Relaxed structures: CdAl2Te4

One point defect at a time was put into CdAl2Te4: Te-on-Al antisite (site 1 of 2); Al vacancy (site 2 of 2). The perfect cell has 35 atoms. Its lattice was held, and the atoms relaxed.

A neutral Te-on-Al antisite (site 1 of 2) in CdAl2Te4 (I-4), 35-atom cell, spin-polarized, relaxed in PBE (VASP):
{"group": "I-4", "cell": {"a": 14.06, "c": 11.95}, "sites": [["Al", "2b", 0, 0, 0.5], ["Al", "8g", 0.0967, 0.294, 0.0013], ["Al", "8g", 0.0997, 0.7973, 0.7456], ["Cd", "2a", 0, 0, 0], ["Cd", "8g", 0.1029, 0.3034, 0.4995], ["Te", "2c", 0, 0.5, 0.25], ["Te", "8g", 0.0452, 0.143, 0.3658], ["Te", "8g", 0.0514, 0.6872, 0.1376], ["Te", "8g", 0.0578, 0.155, 0.8574], ["Te", "8g", 0.0584, 0.6387, 0.6313], ["Te", "8g", 0.2413, 0.2567, 0.1389]]}

A neutral Al vacancy (site 2 of 2) in CdAl2Te4 (I-4), 35-atom cell, spin-polarized, relaxed in PBE (VASP):
{"group": "C2", "cell": {"a": 19.883, "b": 11.95, "c": 14.06, "beta": 135.0}, "sites": [["Al", "2a", 0, 0.7445, 0], ["Al", "4c", 0.097, 0.2537, 0.394], ["Al", "4c", 0.1023, 0.9961, 0.8991], ["Al", "4c", 0.1907, 0.7365, 0.792], ["Al", "4c", 0.2021, 0.4956, 0.2996], ["Cd", "2b", 0, 0.9983, 0.5], ["Cd", "4c", 0.0995, 0.4979, 0.9039], ["Cd", "4c", 0.2043, 0.9902, 0.3082], ["Te", "4c", 0.0292, 0.6305, 0.6807], ["Te", "4c", 0.0413, 0.8572, 0.2009], ["Te", "4c", 0.0568, 0.3585, 0.1904], ["Te", "4c", 0.0586, 0.1373, 0.7152], ["Te", "4c", 0.1119, 0.4044, 0.5448], ["Te", "4c", 0.1489, 0.1272, 0.0912], ["Te", "4c", 0.1553, 0.8568, 0.5993], ["Te", "4c", 0.1613, 0.6388, 0.1197], ["Te", "4c", 0.2428, 0.8574, 0.9964], ["Te", "4c", 0.2462, 0.6359, 0.4848]]}
